Relaxed structures: BiSbTe3

The amount of As in BiSbTe3 was varied, by putting it in place of one Te atom (next to 1 Bi and 2 Sb) in cells of 30, 20 and 10 atoms. In each cell the atoms and the lattice relaxed.

BiSbTe3 (Cm), relaxed in r2SCAN+D3(BJ) (GPAW):
{"group": "Cm", "cell": {"a": 15.573, "b": 4.28, "c": 10.182, "beta": 94.95}, "sites": [["Bi", "2a", 0.0179, 0, 0.7889], ["Bi", "2a", 0.2338, 0, 0.1901], ["Sb", "2a", 0.2662, 0.5, 0.813], ["Sb", "2a", 0.4778, 0.5, 0.2132], ["Te", "2a", 0.07, 0.5, 0.3581], ["Te", "2a", 0.1375, 0.5, 0.9934], ["Te", "2a", 0.1741, 0, 0.6448], ["Te", "2a", 0.3316, 0.5, 0.3621], ["Te", "2a", 0.3651, 0, 0.0016], ["Te", "2a", 0.426, 0, 0.6346]]}

As substituting for Te (next to 1 Bi and 2 Sb) in BiSbTe3 (Cm), 5.56% As, relaxed in PBE+D3(BJ) (VASP):
30
Lattice="0.6257 0 -9.2037 -7.826 -6.4505 -0.2781 -7.826 6.4505 -0.2781" pbc="T T T"
Te -5.071 -4.294 -9.366
Te -5.041 0 -9.397
Te -5.071 4.294 -9.366
Bi -7.722 -2.162 -7.759
Bi -7.722 2.162 -7.759
Sb -11.619 0 -7.679
Bi -0.055 0 -7.381
Sb -3.65 -1.959 -7.234
Sb -3.65 1.959 -7.234
Te -10.206 -2.166 -6.069
Te -6.458 0 -6.077
Te -10.206 2.166 -6.069
Te -6.502 -4.314 -6.048
Te -6.502 4.314 -6.048
As -2.363 0 -5.789
Te -12.75 0 -4.032
Te -4.889 -2.154 -3.795
Te -4.889 2.154 -3.795
Te -8.502 -4.315 -3.654
Te -8.502 4.315 -3.654
Te -8.526 0 -3.638
Bi -11.261 -2.152 -2.428
Bi -11.261 2.152 -2.428
Sb -14.997 0 -2.201
Bi -3.408 0 -2.197
Sb -7.229 -2.16 -2.054
Sb -7.229 2.16 -2.054
Te -10.037 -4.304 -0.401
Te -10.042 0 -0.391
Te -10.037 4.304 -0.401

As substituting for Te (next to 1 Bi and 2 Sb) in BiSbTe3 (Cm), 8.33% As, relaxed in PBE+D3(BJ) (VASP):
20
Lattice="-7.8023 2.1421 -0.2996 0.0174 8.6302 -0.0074 0.5921 -4.3058 -9.1205" pbc="T T T"
Te -5.069 0.011 -9.306
Bi 0.087 4.305 -7.431
Bi -0.071 -0.016 -7.343
Sb -3.68 -1.974 -7.193
Sb -3.676 1.987 -7.169
Te -6.48 -0.018 -6.024
Te -6.536 4.278 -5.999
As -2.387 -0.008 -5.754
Te -2.385 4.331 -5.726
Te -4.859 2.143 -3.792
Te -4.894 6.461 -3.786
Te -0.651 2.154 -3.399
Te -0.69 6.515 -3.359
Bi -3.403 4.304 -2.166
Bi -3.392 8.61 -2.198
Sb -7.171 2.116 -2.015
Sb -7.176 6.543 -1.986
Te -2.185 2.134 -0.164
Te -5.695 8.624 -0.227
Te -2.207 6.468 -0.118

As substituting for Te (next to 1 Bi and 2 Sb) in BiSbTe3 (Cm), 16.7% As, relaxed in PBE+D3(BJ) (VASP):
10
Lattice="0 -4.272 0 -7.8999 2.136 -0.4155 0.4702 0 -8.9491" pbc="T T T"
Bi -0.216 0 -7.267
Sb -3.719 -2.136 -6.926
Te -6.745 0 -6.04
As -2.481 0 -5.62
Te -5.012 -2.136 -3.854
Te -0.695 -2.136 -3.35
Bi -3.468 0 -2.293
Sb -7.257 -2.136 -1.987
Te -5.764 0 -0.316
Te -2.263 -2.136 -0.221

As substituting for Te (next to 1 Bi and 2 Sb) in BiSbTe3 (Cm), 16.7% As, relaxed in r2SCAN+D3(BJ) (GPAW):
10
Lattice="0 -4.2699 0 -8.076 2.1349 -0.4494 0.45 0 -9.0987" pbc="T T T"
Bi -0.281 0 -7.385
Sb -3.769 -2.135 -7.074
Te -7.021 0 -6.184
As -2.555 0 -5.797
Te -5.099 -2.135 -3.883
Te -0.643 -2.135 -3.364
Bi -3.605 0 -2.276
Sb -7.36 -2.135 -2.074
Te -5.903 0 -0.378
Te -2.343 -2.135 -0.226
